Relaxed structures: TiSi2

In TiSi2, every Ti atom was replaced by Sc, Nb or Ta. Each began in the structure of TiSi2, and the atoms and the lattice relaxed within its symmetry.

TiSi2 (Cmcm), relaxed in vdW-DF-cx (VASP):
{"group": "Cmcm", "cell": {"a": 3.531, "b": 13.447, "c": 3.567}, "sites": [["Si", "4c", 0, 0.2498, 0.75], ["Si", "4c", 0, 0.4404, 0.25], ["Ti", "4c", 0, 0.1028, 0.25]]}

TiSi2 (Cmcm), relaxed in MS0 (VASP):
{"group": "Cmcm", "cell": {"a": 3.535, "b": 13.553, "c": 3.561}, "sites": [["Si", "4c", 0, 0.2502, 0.75], ["Si", "4c", 0, 0.441, 0.25], ["Ti", "4c", 0, 0.1028, 0.25]]}

TiSi2 (Cmcm), relaxed in rev-vdW-DF2 (CP2K):
{"group": "Cmcm", "cell": {"a": 3.547, "b": 13.661, "c": 3.575}, "sites": [["Si", "4c", 0, 0.25, 0.75], ["Si", "4c", 0, 0.4412, 0.25], ["Ti", "4c", 0, 0.1037, 0.25]]}

ScSi2 (Cmcm), relaxed in MS0 (VASP):
{"group": "Cmcm", "cell": {"a": 3.764, "b": 14.8, "c": 3.66}, "sites": [["Sc", "4c", 0, 0.1034, 0.75], ["Si", "4c", 0, 0.2517, 0.25], ["Si", "4c", 0, 0.4493, 0.75]]}

ScSi2 (Cmcm), relaxed in rev-vdW-DF2 (CP2K):
{"group": "Cmcm", "cell": {"a": 3.769, "b": 14.563, "c": 3.678}, "sites": [["Sc", "4c", 0, 0.1021, 0.75], ["Si", "4c", 0, 0.2507, 0.25], ["Si", "4c", 0, 0.447, 0.75]]}

NbSi2 (Cmcm), relaxed in r2SCAN+D3(BJ) (our DFT code):
{"group": "Cmcm", "cell": {"a": 3.522, "b": 14.137, "c": 3.554}, "sites": [["Nb", "4c", 0, 0.11, 0.25], ["Si", "4c", 0, 0.2494, 0.75], ["Si", "4c", 0, 0.4432, 0.25]]}

NbSi2 (Cmcm), relaxed in MS0 (VASP):
{"group": "Cmcm", "cell": {"a": 3.538, "b": 14.212, "c": 3.56}, "sites": [["Nb", "4c", 0, 0.1102, 0.25], ["Si", "4c", 0, 0.2497, 0.75], ["Si", "4c", 0, 0.4424, 0.25]]}

NbSi2 (Cmcm), relaxed in rev-vdW-DF2 (CP2K):
{"group": "Cmcm", "cell": {"a": 3.558, "b": 14.37, "c": 3.577}, "sites": [["Nb", "4c", 0, 0.1109, 0.25], ["Si", "4c", 0, 0.2495, 0.75], ["Si", "4c", 0, 0.4426, 0.25]]}

TaSi2 (Cmcm), relaxed in vdW-DF-cx (VASP):
{"group": "Cmcm", "cell": {"a": 3.548, "b": 14.173, "c": 3.565}, "sites": [["Si", "4c", 0, 0.2498, 0.75], ["Si", "4c", 0, 0.4419, 0.25], ["Ta", "4c", 0, 0.1105, 0.25]]}

TaSi2 (Cmcm), relaxed in r2SCAN+D3(BJ) (our DFT code):
{"group": "Cmcm", "cell": {"a": 3.52, "b": 14.114, "c": 3.544}, "sites": [["Si", "4c", 0, 0.2497, 0.75], ["Si", "4c", 0, 0.4428, 0.25], ["Ta", "4c", 0, 0.1106, 0.25]]}

TaSi2 (Cmcm), relaxed in MS0 (VASP):
{"group": "Cmcm", "cell": {"a": 3.533, "b": 14.179, "c": 3.546}, "sites": [["Si", "4c", 0, 0.25, 0.75], ["Si", "4c", 0, 0.4418, 0.25], ["Ta", "4c", 0, 0.1112, 0.25]]}

ScSi2 (P21/m), held on the lattice of TiSi2, relaxed in r2SCAN (our DFT code):
{"group": "P2_1/m", "cell": {"a": 3.529, "b": 3.564, "c": 6.982, "beta": 104.64}, "sites": [["Sc", "2e", 0.1004, 0.25, 0.2008], ["Si", "2e", 0.2494, 0.75, 0.4982], ["Si", "2e", 0.4432, 0.25, 0.8864]]}

ScSi2 (P21/m), held on the lattice of TiSi2, relaxed in PBEsol (our DFT code):
{"group": "P2_1/m", "cell": {"a": 3.518, "b": 3.555, "c": 6.901, "beta": 104.76}, "sites": [["Sc", "2e", 0.0998, 0.25, 0.1994], ["Si", "2e", 0.2488, 0.75, 0.4979], ["Si", "2e", 0.4407, 0.25, 0.8817]]}

ScSi2 (P21/m), held on the lattice of TiSi2, relaxed in r2SCAN+D3(BJ) (our DFT code):
{"group": "P2_1/m", "cell": {"a": 3.508, "b": 3.547, "c": 6.905, "beta": 104.71}, "sites": [["Sc", "2e", 0.1001, 0.25, 0.2], ["Si", "2e", 0.2489, 0.75, 0.4981], ["Si", "2e", 0.442, 0.25, 0.8844]]}

ScSi2 (P21/m), held on the lattice of TiSi2, relaxed in HSE06 (our DFT code):
{"group": "P2_1/m", "cell": {"a": 3.515, "b": 3.559, "c": 6.948, "beta": 104.65}, "sites": [["Sc", "2e", 0.1001, 0.25, 0.2002], ["Si", "2e", 0.249, 0.75, 0.4979], ["Si", "2e", 0.4423, 0.25, 0.8849]]}

ScSi2 (P21/m), held on the lattice of TiSi2, relaxed in rev-vdW-DF2 (CP2K):
{"group": "P2_1/m", "cell": {"a": 3.548, "b": 3.575, "c": 7.057, "beta": 104.56}, "sites": [["Sc", "2e", 0.1007, 0.75, 0.2012], ["Si", "2e", 0.2486, 0.25, 0.4985], ["Si", "2e", 0.4429, 0.75, 0.886]]}
